Relaxed structures: Ga3AlN4

Shear strain was applied to Ga3AlN4 between [0001] and [1-100]. The strain is the decrease of the right angle between them, in hundredths of a radian. Only the atoms relaxed in the strained cells.

Ga3AlN4 (P3m1), +1.2% shear strain between [0001] and [1-100], relaxed in PBEsol (Quantum ESPRESSO):
{"group": "Cm", "cell": {"a": 5.483, "b": 3.166, "c": 20.562, "beta": 90.69}, "sites": [["Al", "2a", 0.1664, 0.5, 0.7517], ["Al", "2a", 0.3339, 0, 0.8722], ["Ga", "2a", 0.1669, 0.5, 0.5019], ["Ga", "2a", 0.1673, 0.5, 0.249], ["Ga", "2a", 0.1677, 0.5, 0.9962], ["Ga", "2a", 0.3334, 0, 0.6284], ["Ga", "2a", 0.3338, 0, 0.3754], ["Ga", "2a", 0.3342, 0, 0.1225], ["N", "2a", 0.1658, 0.5, 0.597], ["N", "2a", 0.1662, 0.5, 0.3441], ["N", "2a", 0.1665, 0.5, 0.8439], ["N", "2a", 0.1665, 0.5, 0.0913], ["N", "2a", 0.3324, 0, 0.7238], ["N", "2a", 0.3326, 0, 0.4706], ["N", "2a", 0.333, 0, 0.2177], ["N", "2a", 0.3333, 0, 0.9644]]}

Ga3AlN4 (P3m1), +2.4% shear strain between [0001] and [1-100], relaxed in PBEsol (Quantum ESPRESSO):
{"group": "Cm", "cell": {"a": 5.483, "b": 3.166, "c": 20.563, "beta": 91.38}, "sites": [["Al", "2a", 0.1663, 0.5, 0.7517], ["Al", "2a", 0.3345, 0, 0.8722], ["Ga", "2a", 0.1672, 0.5, 0.5019], ["Ga", "2a", 0.1679, 0.5, 0.249], ["Ga", "2a", 0.1687, 0.5, 0.9962], ["Ga", "2a", 0.3336, 0, 0.6284], ["Ga", "2a", 0.3342, 0, 0.3755], ["Ga", "2a", 0.3349, 0, 0.1226], ["N", "2a", 0.1651, 0.5, 0.5969], ["N", "2a", 0.1657, 0.5, 0.3441], ["N", "2a", 0.1663, 0.5, 0.8439], ["N", "2a", 0.1664, 0.5, 0.0913], ["N", "2a", 0.3314, 0, 0.7237], ["N", "2a", 0.3319, 0, 0.4706], ["N", "2a", 0.3325, 0, 0.2177], ["N", "2a", 0.3333, 0, 0.9644]]}

Ga3AlN4 (P3m1), +3.6% shear strain between [0001] and [1-100], relaxed in PBEsol (Quantum ESPRESSO):
{"group": "Cm", "cell": {"a": 5.484, "b": 3.166, "c": 20.565, "beta": 92.06}, "sites": [["Al", "2a", 0.166, 0.5, 0.7517], ["Al", "2a", 0.335, 0, 0.8723], ["Ga", "2a", 0.1674, 0.5, 0.5018], ["Ga", "2a", 0.1685, 0.5, 0.249], ["Ga", "2a", 0.1698, 0.5, 0.9963], ["Ga", "2a", 0.3337, 0, 0.6284], ["Ga", "2a", 0.3347, 0, 0.3754], ["Ga", "2a", 0.3358, 0, 0.1226], ["N", "2a", 0.1643, 0.5, 0.5969], ["N", "2a", 0.1653, 0.5, 0.3441], ["N", "2a", 0.1662, 0.5, 0.8439], ["N", "2a", 0.1664, 0.5, 0.0913], ["N", "2a", 0.3304, 0, 0.7237], ["N", "2a", 0.3311, 0, 0.4705], ["N", "2a", 0.3322, 0, 0.2177], ["N", "2a", 0.3333, 0, 0.9644]]}
